Relaxed structures: HfCoGa

Biaxial strain was applied to HfCoGa in the (10-10) plane. Positive strain is tensile. Indices refer to the conventional cell of the ordered crystal (P-62m). The atoms and the rest of the lattice relaxed, so that the only stress is the imposed one.

HfCoGa (P-62m), relaxed in PBEsol (VASP):
{"group": "P-62m", "cell": {"a": 6.836, "c": 3.261}, "sites": [["Co", "1b", 0, 0, 0.5], ["Co", "2c", "1/3", "2/3", 0], ["Ga", "3f", 0, 0.264, 0], ["Hf", "3g", 0, 0.5988, 0.5]]}

HfCoGa (P-62m), -1.5% biaxial strain in the (10-10) plane, relaxed in PBEsol (VASP):
{"group": "Amm2", "cell": {"a": 3.212, "b": 12.004, "c": 6.733}, "sites": [["Co", "2b", 0.5, 0, 0.0025], ["Co", "4d", 0, 0.1668, 0.5], ["Ga", "2a", 0, 0, 0.7363], ["Ga", "4d", 0, 0.133, 0.1321], ["Hf", "2b", 0.5, 0, 0.4001], ["Hf", "4e", 0.5, 0.1997, 0.7985]]}

HfCoGa (P-62m), -3% biaxial strain in the (10-10) plane, relaxed in PBEsol (VASP):
{"group": "Amm2", "cell": {"a": 3.163, "b": 12.17, "c": 6.63}, "sites": [["Co", "2b", 0.5, 0, 0.0048], ["Co", "4d", 0, 0.1668, 0.4999], ["Ga", "2a", 0, 0, 0.7366], ["Ga", "4d", 0, 0.1339, 0.1323], ["Hf", "2b", 0.5, 0, 0.3991], ["Hf", "4e", 0.5, 0.1988, 0.7976]]}

HfCoGa (P-62m), -4.5% biaxial strain in the (10-10) plane, relaxed in PBEsol (VASP):
{"group": "Amm2", "cell": {"a": 3.114, "b": 12.34, "c": 6.528}, "sites": [["Co", "2b", 0.5, 0, 0.0071], ["Co", "4d", 0, 0.1667, 0.4995], ["Ga", "2a", 0, 0, 0.737], ["Ga", "4d", 0, 0.1347, 0.1326], ["Hf", "2b", 0.5, 0, 0.3984], ["Hf", "4e", 0.5, 0.1978, 0.7967]]}

HfCoGa (P-62m), -4.5% biaxial strain in the (10-10) plane, other dimensions held, relaxed in PBEsol (VASP):
{"group": "Amm2", "cell": {"a": 3.114, "b": 11.839, "c": 6.528}, "sites": [["Co", "2b", 0.5, 0, 0.0036], ["Co", "4d", 0, 0.1668, 0.4999], ["Ga", "2a", 0, 0, 0.7361], ["Ga", "4d", 0, 0.1336, 0.1321], ["Hf", "2b", 0.5, 0, 0.3993], ["Hf", "4e", 0.5, 0.199, 0.7984]]}
